Orthorhombic SrPbSi from first principles

SrPbSi was built from SrMgSi (Pnma) by replacing Mg by Pb.

We optimised the atoms and lattice with plane-wave PBEsol in ABINIT, keeping the symmetry. We then ran TASK (VASP) on the result. For comparison we relaxed it with the machine-learned potential MACE-MPA-0 and r2SCAN (VASP).

Computing times, on virtual CPUs of a shared Intel Xeon server
Method | k-points | One run
PBEsol (ABINIT) | 4×7×4 | 11 min on 16 CPUs
r2SCAN (VASP) | 4×7×4 | not given
TASK (VASP) | 4×7×4 | not given
HSE06 (VASP) | 2×4×2 | not given
HSEsol (VASP) | 2×4×2 | not given
MACE-MPA-0 | n/a | under 1 s on 1 CPU
One run is the wall time to compute the 12-atom cell from scratch, at fixed geometry with those k-points, plus any analysis of its bands, orbitals and charges, which differs between methods.

TASK is a meta-GGA for band gaps, whose exchange depends strongly on the kinetic energy density, with LDA correlation. The density of states is a broadened average over interpolated bands, and can be 20% or more from the value at the Fermi level itself.

data_SrPbSi
_symmetry_space_group_name_H-M 'Pnma'
_symmetry_Int_Tables_number 62
_cell_length_a 7.55
_cell_length_b 4.592
_cell_length_c 9.563
_cell_angle_alpha 90
_cell_angle_beta 90
_cell_angle_gamma 90
loop_
_atom_site_label
_atom_site_fract_x
_atom_site_fract_y
_atom_site_fract_z
Pb1 0.1632 0.25 0.4307
Si1 0.2811 0.25 0.1136
Sr1 0.0129 0.25 0.8178

Formation energy (eV/atom): PBEsol gives −0.246, MACE-MPA-0 gives −0.205, r2SCAN gives −0.259
Volume per atom (Å³): PBEsol gives 27.63, MACE-MPA-0 gives 28.71, r2SCAN gives 28.86
Bulk modulus (GPa): MACE-MPA-0 gives 40
Density of states within 0.4 eV of E_F (states/eV per atom): PBEsol gives 0.54, r2SCAN gives 0.48, TASK gives 0.45

It has no band gap in PBEsol.

At 0 K, MACE-MPA-0 finds no imaginary vibration in a supercell of 48 atoms.